Relaxed structures: Zn2V3O8

In Zn2V3O8, one V atom in 6 (site 1 of 2) was replaced by Nb or Sb. All runs used one cell of 26 atoms, in which the atoms and the lattice relaxed.

Zn2V3O8 (C2/m), spin-polarized, relaxed in HSE06:
{"group": "C2/m", "cell": {"a": 10.441, "b": 5.68, "c": 4.936, "beta": 109.45}, "sites": [["O", "4i", 0.1058, 0, 0.7448], ["O", "4i", 0.1201, 0.5, 0.7352], ["O", "8j", 0.0989, 0.2381, 0.2575], ["V", "2a", 0, 0, 0], ["V", "4h", 0, 0.2886, 0.5], ["Zn", "4i", 0.2007, 0.5, 0.1652]]}

Zn2V3O8 (C2/m), spin-polarized, relaxed in PBEsol:
{"group": "C2/m", "cell": {"a": 10.408, "b": 5.666, "c": 4.893, "beta": 109.11}, "sites": [["O", "4i", 0.1062, 0, 0.744], ["O", "4i", 0.12, 0.5, 0.7379], ["O", "8j", 0.1029, 0.236, 0.2576], ["V", "2a", 0, 0, 0], ["V", "4h", 0, 0.2856, 0.5], ["Zn", "4i", 0.2007, 0.5, 0.1626]]}

Zn2V3O8 (C2/m), spin-polarized, relaxed in r2SCAN+D3(BJ)-ATM:
{"group": "C2/m", "cell": {"a": 10.364, "b": 5.686, "c": 4.934, "beta": 109.56}, "sites": [["O", "4i", 0.1065, 0, 0.7439], ["O", "4i", 0.122, 0.5, 0.7374], ["O", "8j", 0.1012, 0.2383, 0.2578], ["V", "2a", 0, 0, 0], ["V", "4h", 0, 0.2867, 0.5], ["Zn", "4i", 0.2, 0.5, 0.1626]]}

Nb substituting for V (site 1 of 2) in Zn2V3O8 (C2/m), 1 in 6, spin-polarized, relaxed in HSE06:
{"group": "C2/m", "cell": {"a": 10.553, "b": 5.754, "c": 10.039, "beta": 111.28}, "sites": [["Nb", "2a", 0, 0, 0], ["O", "4i", 0.1028, 0, 0.3687], ["O", "4i", 0.1111, 0, 0.8781], ["O", "4i", 0.1119, 0.5, 0.8718], ["O", "4i", 0.121, 0.5, 0.3738], ["O", "8j", 0.1028, 0.2394, 0.1359], ["O", "8j", 0.1042, 0.2445, 0.6384], ["V", "2c", 0, 0, 0.5], ["V", "8j", 0.0026, 0.2908, 0.742], ["Zn", "4i", 0.1959, 0.5, 0.088], ["Zn", "4i", 0.2059, 0.5, 0.5907]]}

Nb substituting for V (site 1 of 2) in Zn2V3O8 (C2/m), 1 in 6, spin-polarized, relaxed in PBEsol:
{"group": "C2/m", "cell": {"a": 10.514, "b": 5.719, "c": 9.941, "beta": 110.71}, "sites": [["Nb", "2a", 0, 0, 0], ["O", "4i", 0.1028, 0, 0.3724], ["O", "4i", 0.1114, 0, 0.8749], ["O", "4i", 0.117, 0.5, 0.8707], ["O", "4i", 0.1203, 0.5, 0.3756], ["O", "8j", 0.1038, 0.2411, 0.1367], ["O", "8j", 0.1072, 0.2386, 0.632], ["V", "2c", 0, 0, 0.5], ["V", "8j", 0.0035, 0.2888, 0.741], ["Zn", "4i", 0.1953, 0.5, 0.0845], ["Zn", "4i", 0.2059, 0.5, 0.587]]}

Nb substituting for V (site 1 of 2) in Zn2V3O8 (C2/m), 1 in 6, spin-polarized, relaxed in r2SCAN:
{"group": "C2/m", "cell": {"a": 10.513, "b": 5.764, "c": 10.022, "beta": 111.32}, "sites": [["Nb", "2a", 0, 0, 0], ["O", "4i", 0.103, 0, 0.3704], ["O", "4i", 0.1118, 0, 0.8769], ["O", "4i", 0.1142, 0.5, 0.8727], ["O", "4i", 0.1214, 0.5, 0.3756], ["O", "8j", 0.104, 0.2401, 0.1369], ["O", "8j", 0.1071, 0.2423, 0.6367], ["V", "2c", 0, 0, 0.5], ["V", "8j", 0.0034, 0.289, 0.7413], ["Zn", "4i", 0.1951, 0.5, 0.0872], ["Zn", "4i", 0.2057, 0.5, 0.5893]]}

Nb substituting for V (site 1 of 2) in Zn2V3O8 (C2/m), 1 in 6, spin-polarized, relaxed in r2SCAN+D3(BJ)-ATM:
{"group": "C2/m", "cell": {"a": 10.495, "b": 5.75, "c": 10.002, "beta": 111.55}, "sites": [["Nb", "2a", 0, 0, 0], ["O", "4i", 0.1028, 0, 0.3707], ["O", "4i", 0.1117, 0, 0.8769], ["O", "4i", 0.1148, 0.5, 0.8734], ["O", "4i", 0.1217, 0.5, 0.3761], ["O", "8j", 0.1045, 0.24, 0.1376], ["O", "8j", 0.1078, 0.242, 0.6372], ["V", "2c", 0, 0, 0.5], ["V", "8j", 0.0036, 0.2888, 0.7413], ["Zn", "4i", 0.1955, 0.5, 0.0883], ["Zn", "4i", 0.2061, 0.5, 0.5901]]}

Sb substituting for V (site 1 of 2) in Zn2V3O8 (C2/m), 1 in 6, spin-polarized, relaxed in HSE06:
{"group": "C2/m", "cell": {"a": 10.522, "b": 5.746, "c": 10.084, "beta": 111.06}, "sites": [["O", "4i", 0.1027, 0, 0.37], ["O", "4i", 0.11, 0, 0.8752], ["O", "4i", 0.1121, 0.5, 0.8692], ["O", "4i", 0.1224, 0.5, 0.3726], ["O", "8j", 0.1027, 0.2387, 0.1356], ["O", "8j", 0.1043, 0.2446, 0.6373], ["Sb", "2a", 0, 0, 0], ["V", "2c", 0, 0, 0.5], ["V", "8j", 0.003, 0.2909, 0.7404], ["Zn", "4i", 0.194, 0.5, 0.0828], ["Zn", "4i", 0.2063, 0.5, 0.5898]]}

Sb substituting for V (site 1 of 2) in Zn2V3O8 (C2/m), 1 in 6, spin-polarized, relaxed in PBEsol:
{"group": "C2/m", "cell": {"a": 10.464, "b": 5.722, "c": 10.022, "beta": 110.48}, "sites": [["O", "4i", 0.1028, 0, 0.3742], ["O", "4i", 0.1106, 0, 0.8714], ["O", "4i", 0.1177, 0.5, 0.8674], ["O", "4i", 0.1216, 0.5, 0.3744], ["O", "8j", 0.1035, 0.2412, 0.1373], ["O", "8j", 0.107, 0.2388, 0.6306], ["Sb", "2a", 0, 0, 0], ["V", "2c", 0, 0, 0.5], ["V", "8j", 0.0043, 0.2893, 0.7392], ["Zn", "4i", 0.1924, 0.5, 0.0783], ["Zn", "4i", 0.2056, 0.5, 0.5847]]}

Sb substituting for V (site 1 of 2) in Zn2V3O8 (C2/m), 1 in 6, spin-polarized, relaxed in r2SCAN:
{"group": "C2/m", "cell": {"a": 10.477, "b": 5.755, "c": 10.068, "beta": 111.07}, "sites": [["O", "4i", 0.103, 0, 0.3718], ["O", "4i", 0.1105, 0, 0.8743], ["O", "4i", 0.1146, 0.5, 0.8699], ["O", "4i", 0.1232, 0.5, 0.3744], ["O", "8j", 0.1038, 0.2392, 0.1365], ["O", "8j", 0.107, 0.2422, 0.6355], ["Sb", "2a", 0, 0, 0], ["V", "2c", 0, 0, 0.5], ["V", "8j", 0.0035, 0.2894, 0.7396], ["Zn", "4i", 0.1931, 0.5, 0.0818], ["Zn", "4i", 0.2058, 0.5, 0.5882]]}

Sb substituting for V (site 1 of 2) in Zn2V3O8 (C2/m), 1 in 6, spin-polarized, relaxed in r2SCAN+D3(BJ)-ATM:
{"group": "C2/m", "cell": {"a": 10.457, "b": 5.742, "c": 10.049, "beta": 111.28}, "sites": [["O", "4i", 0.1028, 0, 0.3721], ["O", "4i", 0.1104, 0, 0.8744], ["O", "4i", 0.1152, 0.5, 0.8704], ["O", "4i", 0.1236, 0.5, 0.3749], ["O", "8j", 0.1042, 0.239, 0.1371], ["O", "8j", 0.1077, 0.2418, 0.636], ["Sb", "2a", 0, 0, 0], ["V", "2c", 0, 0, 0.5], ["V", "8j", 0.0036, 0.2892, 0.7396], ["Zn", "4i", 0.1934, 0.5, 0.0826], ["Zn", "4i", 0.206, 0.5, 0.5889]]}
